Crystal record: Zn2CdHgTe4 (I-42m)

This crystal was derived from Mg2CdHgSe4 (I-42m) by replacing Mg by Zn, then replacing Se by Te.

How was it computed?
The geometry is from HSE06 (VASP, 450 eV cutoff) under symmetry constraints. Values from r2SCAN (VASP) and the machine-learned potential SevenNet-0+D3(BJ) follow a separate relaxation.

Computing times, on virtual CPUs of a shared Intel Xeon server
Method | k-points | One run
HSE06 (VASP) | 3×3×3 | 5.8 min on 12 CPUs
r2SCAN (VASP) | 6×6×6 | 3.4 min on 8 CPUs
OFR2 (VASP) | 6×6×6 | 5.4 min on 2 CPUs
Hartree-Fock (VASP) | 3×3×3 | 7.4 min on 12 CPUs
SevenNet-0+D3(BJ) | n/a | under 1 s on 1 CPU
One run is the wall time to compute the 8-atom cell from scratch, at fixed geometry with those k-points, plus any analysis of its bands, orbitals and charges, which differs between methods. Semilocal runs correct the energies, forces and stresses of HSE06 (VASP) and Hartree-Fock (VASP) for a coarse k-mesh, and a single run's time leaves them out.

Spin-orbit coupling is left out of the properties listed below, though the crystal holds Hg and Te. The HSE06 k-mesh is coarse, which can put its gap about 0.05 eV off.

Where are the atoms?
data_Zn2CdHgTe4
_symmetry_space_group_name_H-M 'I-42m'
_symmetry_Int_Tables_number 121
_cell_length_a 6.331
_cell_length_b 6.331
_cell_length_c 12.78
_cell_angle_alpha 90
_cell_angle_beta 90
_cell_angle_gamma 90
loop_
_atom_site_label
_atom_site_fract_x
_atom_site_fract_y
_atom_site_fract_z
Zn1 0 0.5 0.25
Te1 0.2502 0.2502 0.1347
Cd1 0 0 0.5
Hg1 0 0 0

What does the calculation predict?
Property | HSE06 | r2SCAN | SevenNet-0+D3(BJ)
Band gap (eV) | 1.31 | 0.92 | n/a
Formation energy (eV/atom) | −0.511 | −0.461 | −0.309
Volume per atom (Å³) | 32.02 | 31.81 | 31.36
Bulk modulus (GPa) | n/a | n/a | 46
Harmonic-mean electron mass (m_e) | n/a | 0.075 | n/a
Harmonic-mean hole mass (m_e) | n/a | 0.17 | n/a

In HSE06 the gap is direct; the valence edge is mainly Te p; the conduction edge is mainly Te s and Zn s. Hartree-Fock typically makes a semiconductor's gap 5.9 eV too wide. Hartree-Fock in the program VASP disagrees on the band gap, giving 7.00 eV. PBEsol in the program VASP disagrees on the band gap, giving 0.45 eV.

What is known of its stability?
At 0 K, SevenNet-0+D3(BJ) finds no imaginary vibration in a supercell of 64 atoms.